Monoclinic GaSc3SeTe5 from first principles

GaSc3SeTe5 was built from InSb3SeTe5 (Pm; itself made from Sb2Te3 by substitution) by replacing In by Ga, then replacing Sb by Sc.

Structure relaxed by PBE in the program Quantum ESPRESSO. Relaxed separately: the machine-learned potential SevenNet-0.

Computing times, on virtual CPUs of a shared server
Method | k-points | One run
PBE (Quantum ESPRESSO) | 4×6×3 | 5.7 min on 8 CPUs
r2SCAN (VASP) | 4×6×3 | not given
SevenNet-0 | n/a | under 1 s on 1 CPU
One run is the wall time to compute the 10-atom cell from scratch, at fixed geometry with those k-points, plus any analysis of its bands, orbitals and charges, which differs between methods.

Property | Method and value
Formation energy (eV/atom) | PBE gives −1.019, SevenNet-0 gives −1.080
Volume per atom (Å³) | PBE gives 30.51, SevenNet-0 gives 30.73

It has no band gap in PBE.

At 0 K, SevenNet-0 finds a vibration that is very soft or unstable.

The crystal is monoclinic (Pm). Its primitive cell in extended XYZ format, in Å:
10
Lattice="7.178 0 0.0588 0 4.0424 0 -2.3303 0 10.4954" pbc="T T T"
Se 0.128 0 0.181
Ga 2.214 0 7.823
Sc 2.414 0 1.871
Sc -1.128 2.021 9.143
Sc 6.089 2.021 1.902
Te 4.82 0 3.444
Te -0.285 0 7.161
Te 1.22 2.021 3.5
Te 3.803 2.021 7.201
Te 1.375 2.021 10.513

Ga has 3 Te at 2.59 to 2.64 Å.